Computed properties of Ta2Pt2SiGe (Pmn21)

Ta2Pt2SiGe was modelled from HfPtSi (Pnma) by replacing Hf by Ta, then replacing 50% of the Si by Ge in an ordered pattern.

r2SCAN: meta-GGA DFT (our DFT code), gave the structure
HSE06: hybrid DFT (our DFT code), relaxed for itself
PBEsol: plane-wave DFT (our DFT code), relaxed for itself
HISS+SOC: hybrid DFT (our DFT code), at the r2SCAN geometry

Computing times, on virtual CPUs of a shared AMD EPYC server
Method | k-points | One run
r2SCAN (our DFT code) | 5×9×5 | 2 min on 1 CPU
r2SCAN (GPAW) | 5×9×5 | not given
PBEsol (our DFT code) | 5×9×5 | 85 s on 1 CPU
LAK (VASP) | 5×9×5 | not given
HISS+SOC (our DFT code) | 5×9×5 | 6.6 min on 16 CPUs
HSE06 (our DFT code) | 5×9×5 | 88 s on 8 CPUs
One run is the wall time to compute the 12-atom cell from scratch, at fixed geometry with those k-points, plus any analysis of its bands, orbitals and charges, which differs between methods.

HSE06 tends to make a metal's bands too wide and its moments too large, so a GGA is often nearer to measurement. HISS+SOC tends to make a metal's bands too wide and its moments too large, so a GGA is often nearer to measurement. HISS is a doubly range-separated hybrid on PBE, with exact exchange only at middle range. The density of states is a broadened average over interpolated bands, and can be 20% or more from the value at the Fermi level itself.

Property | r2SCAN | HSE06 | PBEsol | HISS+SOC
Formation energy (eV/atom) | −0.595 | −0.710 | −0.617 | n/a
Volume per atom (Å³) | 15.51 | 15.43 | 15.31 | n/a
Density of states within 0.4 eV of E_F (states/eV per atom) | 0.49 | 0.40 | 0.54 | 0.39

It has no band gap in r2SCAN, and the states at the Fermi level are mainly Ta d and Pt d. It has none in HISS+SOC or HSE06 either.

At 0 K, the machine-learned potential SevenNet-0 finds it unstable, with imaginary vibration at the zone centre (down to 32i cm⁻¹).

data_Ta2Pt2SiGe
_symmetry_space_group_name_H-M 'Pmn21'
_symmetry_Int_Tables_number 31
_cell_length_a 3.833
_cell_length_b 6.483
_cell_length_c 7.49
_cell_angle_alpha 90
_cell_angle_beta 90
_cell_angle_gamma 90
loop_
_atom_site_label
_atom_site_fract_x
_atom_site_fract_y
_atom_site_fract_z
Ge1 0 0.0204 0.1265
Si1 0 0.521 0.3739
Ta1 0 0.7721 0.839
Ta2 0 0.2781 0.6603
Pt1 0 0.8948 0.4304
Pt2 0 0.412 0.0699